Relaxed structures: InGaO3

A uniaxial stress strained InGaO3 along [100]. Positive strain is tensile. The atoms and the rest of the lattice relaxed, so that the only stress is the imposed one.

InGaO3 (Cmc21), -1.5% uniaxial strain along [100], relaxed in r2SCAN+D3(BJ):
{"group": "Cmc2_1", "cell": {"a": 3.211, "b": 14.862, "c": 5.16}, "sites": [["Ga", "4a", 0, 0.4088, 0.9485], ["In", "4a", 0, 0.1709, 0.9973], ["O", "4a", 0, 0.0599, 0.2976], ["O", "4a", 0, 0.2917, 0.7684], ["O", "4a", 0, 0.3875, 0.2925]]}

InGaO3 (Cmc21), -1.5% uniaxial strain along [100], relaxed in rVV10:
{"group": "Cmc2_1", "cell": {"a": 3.269, "b": 15.067, "c": 5.253}, "sites": [["Ga", "4a", 0, 0.4097, 0.9498], ["In", "4a", 0, 0.1707, 0.9957], ["O", "4a", 0, 0.0591, 0.2973], ["O", "4a", 0, 0.2919, 0.7671], ["O", "4a", 0, 0.3893, 0.2945]]}

InGaO3 (Cmc21), -1.5% uniaxial strain along [100], relaxed in HSE06+D3(BJ):
{"group": "Cmc2_1", "cell": {"a": 3.196, "b": 14.823, "c": 5.14}, "sites": [["Ga", "4a", 0, 0.4084, 0.9485], ["In", "4a", 0, 0.171, 0.9975], ["O", "4a", 0, 0.0602, 0.2974], ["O", "4a", 0, 0.2915, 0.7683], ["O", "4a", 0, 0.3868, 0.2927]]}

InGaO3 (Cmc21), -0.75% uniaxial strain along [100], relaxed in r2SCAN+D3(BJ):
{"group": "Cmc2_1", "cell": {"a": 3.235, "b": 14.789, "c": 5.15}, "sites": [["Ga", "4a", 0, 0.4089, 0.9481], ["In", "4a", 0, 0.1704, 0.9968], ["O", "4a", 0, 0.0601, 0.2992], ["O", "4a", 0, 0.2916, 0.767], ["O", "4a", 0, 0.3881, 0.2933]]}

InGaO3 (Cmc21), -0.75% uniaxial strain along [100], relaxed in rVV10:
{"group": "Cmc2_1", "cell": {"a": 3.294, "b": 14.989, "c": 5.243}, "sites": [["Ga", "4a", 0, 0.4098, 0.9494], ["In", "4a", 0, 0.1702, 0.9952], ["O", "4a", 0, 0.0593, 0.2987], ["O", "4a", 0, 0.2918, 0.7658], ["O", "4a", 0, 0.3901, 0.2953]]}

InGaO3 (Cmc21), -0.75% uniaxial strain along [100], relaxed in HSE06+D3(BJ):
{"group": "Cmc2_1", "cell": {"a": 3.221, "b": 14.753, "c": 5.13}, "sites": [["Ga", "4a", 0, 0.4084, 0.9481], ["In", "4a", 0, 0.1705, 0.9969], ["O", "4a", 0, 0.0605, 0.299], ["O", "4a", 0, 0.2913, 0.7669], ["O", "4a", 0, 0.3875, 0.2935]]}

InGaO3 (Cmc21), +0.75% uniaxial strain along [100], relaxed in r2SCAN+D3(BJ):
{"group": "Cmc2_1", "cell": {"a": 3.284, "b": 14.623, "c": 5.13}, "sites": [["Ga", "4a", 0, 0.4094, 0.5528], ["In", "4a", 0, 0.1694, 0.5045], ["O", "4a", 0, 0.0605, 0.1976], ["O", "4a", 0, 0.2913, 0.7358], ["O", "4a", 0, 0.3898, 0.2049]]}

InGaO3 (Cmc21), +0.75% uniaxial strain along [100], relaxed in rVV10:
{"group": "Cmc2_1", "cell": {"a": 3.344, "b": 14.817, "c": 5.224}, "sites": [["Ga", "4a", 0, 0.4103, 0.9486], ["In", "4a", 0, 0.1692, 0.9941], ["O", "4a", 0, 0.0598, 0.3015], ["O", "4a", 0, 0.2915, 0.7632], ["O", "4a", 0, 0.3918, 0.2969]]}

InGaO3 (Cmc21), +0.75% uniaxial strain along [100], relaxed in HSE06+D3(BJ):
{"group": "Cmc2_1", "cell": {"a": 3.269, "b": 14.595, "c": 5.11}, "sites": [["Ga", "4a", 0, 0.4088, 0.9472], ["In", "4a", 0, 0.1695, 0.9957], ["O", "4a", 0, 0.061, 0.3021], ["O", "4a", 0, 0.291, 0.7641], ["O", "4a", 0, 0.3891, 0.2953]]}

InGaO3 (Cmc21), +1.5% uniaxial strain along [100], relaxed in r2SCAN+D3(BJ):
{"group": "Cmc2_1", "cell": {"a": 3.308, "b": 14.528, "c": 5.119}, "sites": [["Ga", "4a", 0, 0.4098, 0.9468], ["In", "4a", 0, 0.1688, 0.9949], ["O", "4a", 0, 0.0607, 0.3039], ["O", "4a", 0, 0.2912, 0.7628], ["O", "4a", 0, 0.3909, 0.2961]]}

InGaO3 (Cmc21), +1.5% uniaxial strain along [100], relaxed in rVV10:
{"group": "Cmc2_1", "cell": {"a": 3.369, "b": 14.722, "c": 5.215}, "sites": [["Ga", "4a", 0, 0.4106, 0.9483], ["In", "4a", 0, 0.1686, 0.9936], ["O", "4a", 0, 0.06, 0.3029], ["O", "4a", 0, 0.2913, 0.7618], ["O", "4a", 0, 0.3929, 0.2978]]}

InGaO3 (Cmc21), +1.5% uniaxial strain along [100], relaxed in HSE06+D3(BJ):
{"group": "Cmc2_1", "cell": {"a": 3.294, "b": 14.503, "c": 5.099}, "sites": [["Ga", "4a", 0, 0.4092, 0.9468], ["In", "4a", 0, 0.169, 0.995], ["O", "4a", 0, 0.0612, 0.3036], ["O", "4a", 0, 0.2909, 0.7628], ["O", "4a", 0, 0.3901, 0.2962]]}

InGaO3 (Cmc21), +1.5% uniaxial strain along [100], other dimensions held, relaxed in r2SCAN+D3(BJ):
{"group": "Cmc2_1", "cell": {"a": 3.308, "b": 14.709, "c": 5.14}, "sites": [["Ga", "4a", 0, 0.4074, 0.947], ["In", "4a", 0, 0.1694, 0.995], ["O", "4a", 0, 0.0625, 0.305], ["O", "4a", 0, 0.2908, 0.7623], ["O", "4a", 0, 0.3889, 0.2951]]}

InGaO3 (Cmc21), +1.5% uniaxial strain along [100], other dimensions held, relaxed in rVV10:
{"group": "Cmc2_1", "cell": {"a": 3.369, "b": 14.906, "c": 5.234}, "sites": [["Ga", "4a", 0, 0.4085, 0.9484], ["In", "4a", 0, 0.1692, 0.9936], ["O", "4a", 0, 0.0615, 0.3039], ["O", "4a", 0, 0.291, 0.7616], ["O", "4a", 0, 0.3909, 0.2969]]}

InGaO3 (Cmc21), +1.5% uniaxial strain along [100], other dimensions held, relaxed in HSE06+D3(BJ):
{"group": "Cmc2_1", "cell": {"a": 3.294, "b": 14.68, "c": 5.12}, "sites": [["Ga", "4a", 0, 0.4068, 0.947], ["In", "4a", 0, 0.1696, 0.9951], ["O", "4a", 0, 0.063, 0.3048], ["O", "4a", 0, 0.2904, 0.7623], ["O", "4a", 0, 0.3882, 0.2953]]}
